Relaxed structures: TiCoSi

In TiCoSi, every Co atom was replaced by Ni, Pd or Ir. Each began in the structure of TiCoSi, and the atoms and the lattice relaxed within its symmetry.

TiCoSi (P-62m), relaxed in SCAN+rVV10 (VASP):
{"group": "P-62m", "cell": {"a": 5.952, "c": 3.686}, "sites": [["Co", "3g", 0, 0.7575, 0.5], ["Si", "1a", 0, 0, 0], ["Si", "2d", "1/3", "2/3", 0.5], ["Ti", "3f", 0, 0.4355, 0]]}

TiCoSi (P-62m), relaxed in optB88-vdW (SIESTA):
{"group": "P-62m", "cell": {"a": 6.057, "c": 3.715}, "sites": [["Co", "3g", 0, 0.7564, 0.5], ["Si", "1a", 0, 0, 0], ["Si", "2d", "1/3", "2/3", 0.5], ["Ti", "3f", 0, 0.4341, 0]]}

TiNiSi (P-62m), relaxed in r2SCAN+rVV10 (our DFT code):
{"group": "P-62m", "cell": {"a": 6.043, "c": 3.66}, "sites": [["Ni", "3g", 0, 0.7529, 0.5], ["Si", "1a", 0, 0, 0], ["Si", "2d", "1/3", "2/3", 0.5], ["Ti", "3f", 0, 0.4249, 0]]}

TiNiSi (P-62m), relaxed in SCAN+rVV10 (VASP):
{"group": "P-62m", "cell": {"a": 6.032, "c": 3.655}, "sites": [["Ni", "3g", 0, 0.752, 0.5], ["Si", "1a", 0, 0, 0], ["Si", "2d", "1/3", "2/3", 0.5], ["Ti", "3f", 0, 0.4241, 0]]}

TiPdSi (P-62m), relaxed in SCAN+rVV10 (VASP):
{"group": "P-62m", "cell": {"a": 6.357, "c": 3.725}, "sites": [["Pd", "3g", 0, 0.7432, 0.5], ["Si", "1a", 0, 0, 0], ["Si", "2d", "1/3", "2/3", 0.5], ["Ti", "3f", 0, 0.4162, 0]]}

TiIrSi (P-62m), relaxed in r2SCAN+rVV10 (our DFT code):
{"group": "P-62m", "cell": {"a": 6.262, "c": 3.799}, "sites": [["Ir", "3g", 0, 0.7475, 0.5], ["Si", "1a", 0, 0, 0], ["Si", "2d", "1/3", "2/3", 0.5], ["Ti", "3f", 0, 0.4262, 0]]}

TiIrSi (P-62m), relaxed in SCAN+rVV10 (VASP):
{"group": "P-62m", "cell": {"a": 6.227, "c": 3.781}, "sites": [["Ir", "3g", 0, 0.7495, 0.5], ["Si", "1a", 0, 0, 0], ["Si", "2d", "1/3", "2/3", 0.5], ["Ti", "3f", 0, 0.4262, 0]]}

TiIrSi (P-62m), relaxed in optB88-vdW (SIESTA):
{"group": "P-62m", "cell": {"a": 6.356, "c": 3.82}, "sites": [["Ir", "3g", 0, 0.7467, 0.5], ["Si", "1a", 0, 0, 0], ["Si", "2d", "1/3", "2/3", 0.5], ["Ti", "3f", 0, 0.4245, 0]]}

TiPdSi (P-62m), held on the lattice of TiCoSi, relaxed in r2SCAN (our DFT code):
{"group": "P-62m", "cell": {"a": 5.97, "c": 3.705}, "sites": [["Pd", "3g", 0, 0.7461, 0.5], ["Si", "1a", 0, 0, 0], ["Si", "2d", "1/3", "2/3", 0.5], ["Ti", "3f", 0, 0.4208, 0]]}

TiPdSi (P-62m), held on the lattice of TiCoSi, relaxed in PBEsol (our DFT code):
{"group": "P-62m", "cell": {"a": 5.955, "c": 3.682}, "sites": [["Pd", "3g", 0, 0.7465, 0.5], ["Si", "1a", 0, 0, 0], ["Si", "2d", "1/3", "2/3", 0.5], ["Ti", "3f", 0, 0.4203, 0]]}

TiPdSi (P-62m), held on the lattice of TiCoSi, relaxed in r2SCAN+rVV10 (our DFT code):
{"group": "P-62m", "cell": {"a": 5.957, "c": 3.699}, "sites": [["Pd", "3g", 0, 0.7462, 0.5], ["Si", "1a", 0, 0, 0], ["Si", "2d", "1/3", "2/3", 0.5], ["Ti", "3f", 0, 0.4209, 0]]}

TiPdSi (P-62m), held on the lattice of TiCoSi, relaxed in SCAN+rVV10 (VASP):
{"group": "P-62m", "cell": {"a": 5.952, "c": 3.687}, "sites": [["Pd", "3g", 0, 0.7458, 0.5], ["Si", "1a", 0, 0, 0], ["Si", "2d", "1/3", "2/3", 0.5], ["Ti", "3f", 0, 0.4213, 0]]}
